Relaxed structures: TaWO4

Biaxial strain was applied to TaWO4 in the (0001) plane. Positive strain is tensile. The atoms and the rest of the lattice relaxed, so that the only stress is the imposed one.

TaWO4 (P-6m2), -1.5% biaxial strain in the (0001) plane, relaxed in rVV10:
{"group": "P-6m2", "cell": {"a": 2.885, "c": 9.895}, "sites": [["O", "2g", 0, 0, 0.1243], ["O", "2i", "2/3", "1/3", 0.3762], ["Ta", "1b", 0, 0, 0.5], ["W", "1e", "2/3", "1/3", 0]]}

TaWO4 (P-6m2), -0.75% biaxial strain in the (0001) plane, relaxed in rVV10:
{"group": "P-6m2", "cell": {"a": 2.907, "c": 9.857}, "sites": [["O", "2g", 0, 0, 0.1243], ["O", "2i", "2/3", "1/3", 0.3765], ["Ta", "1b", 0, 0, 0.5], ["W", "1e", "2/3", "1/3", 0]]}

TaWO4 (P-6m2), +0.75% biaxial strain in the (0001) plane, relaxed in rVV10:
{"group": "P-6m2", "cell": {"a": 2.951, "c": 9.779}, "sites": [["O", "2g", 0, 0, 0.1243], ["O", "2i", "2/3", "1/3", 0.3771], ["Ta", "1b", 0, 0, 0.5], ["W", "1e", "2/3", "1/3", 0]]}

TaWO4 (P-6m2), +1.5% biaxial strain in the (0001) plane, relaxed in rVV10:
{"group": "P-6m2", "cell": {"a": 2.973, "c": 9.737}, "sites": [["O", "2g", 0, 0, 0.1242], ["O", "2i", "2/3", "1/3", 0.3771], ["Ta", "1b", 0, 0, 0.5], ["W", "1e", "2/3", "1/3", 0]]}

TaWO4 (P-6m2), +1.5% biaxial strain in the (0001) plane, other dimensions held, relaxed in rVV10:
{"group": "P-6m2", "cell": {"a": 2.973, "c": 9.819}, "sites": [["O", "2g", 0, 0, 0.1233], ["O", "2i", "2/3", "1/3", 0.3781], ["Ta", "1b", 0, 0, 0.5], ["W", "1e", "2/3", "1/3", 0]]}
